Crystal record: SmFe2Al3 (Pbcm)

The starting structure is that of CePd2Sn3 (Pbcm), with Ce replaced by Sm, Pd replaced by Fe, and Sn replaced by Al.

Method
VASP relaxed the atoms and the lattice in PBE, with PBE PAW potentials (Al, Fe_pv, Sm_3), a 520 eV cutoff, Gaussian smearing of 0.1 eV and 2×5×5 k-points along the computed cell's own vectors. The spins are collinear and spin–orbit coupling is left out, so no moment has an orbital part. An atom's moment is the part within a sphere round it, so the atoms' moments needn't add up to the cell's. In a test, such moments on V to Ni lay typically 0.2 to 0.4 μB from measured ordered moments. In a test, a search of spin orders like the one below ended with antiparallel spins for three in four known antiferromagnets, and with parallel ones for seven in eight ferromagnets.

Computing times, on virtual CPUs of a shared Intel Xeon server
Method | k-points | Work | Runs | Total CPU time
PBE (VASP) | 2×5×5 | 1 cell of 24 atoms, relaxed | 7 | 21 h
A total includes any relaxation, mostly from another method's geometry, and further runs for band edges, spin states, other properties or references, whose cells and meshes can differ.

The 4f electrons of Sm are frozen in the core, as in Sm³⁺, so no computed moment includes theirs. By Hund's rules the free ion has 0.71 μB, from spin and orbit together, and a crystal's field can lower that. The PBE formation energy is against the pure elements, each relaxed by the same method, and has no fitted corrections. In a test on known compounds, such values lay typically 0.05 eV per atom from measured enthalpies, and over 0.18 in one case of ten. It doesn't show whether the crystal is stable against other compounds.

Structure
The crystal is orthorhombic, Pbcm (No. 57), with a = 12.590 Å, b = 6.094 Å, c = 5.257 Å. These and the sites are of the conventional cell, and the computed one has 24 atoms.

Element | Site | Position | Spin moment in PBE, without the 4f electrons of Sm (μB)
Al | 4d | 0.3202, 0.0544, 1/4 | −0.01
Al | 4d | 0.4605, 0.4327, 1/4 | −0.03
Al | 4c | 0.0013, 1/4, 0 | −0.01
Fe | 4d | 0.1197, 0.0045, 1/4 | 0.25
Fe | 4c | 0.6073, 1/4, 0 | 1.48
Sm | 4d | 0.1963, 0.5142, 1/4 | −0.04

Results
Net spin moment of the 24-atom cell, without the 4f electrons of Sm: PBE gives 6.22 μB
Formation energy: PBE gives −0.168 eV/atom
Volume: PBE gives 16.81 Å³ per atom

In PBE the state given has parallel spins, and no gap or one of under 0.1 eV. Its spins started with sizes of 3 μB on Fe. The crystal was first relaxed from a start with parallel spins, and two other patterns of signs were then tried at that geometry. The first state is the one given. The nearest other had antiparallel spins that cancel, and lay 5 meV per atom of Fe above it. So small a difference leaves the true order open. The relaxation kept the symmetry of the atoms and their starting spins. Any distortions of under 0.02 Å were then averaged out.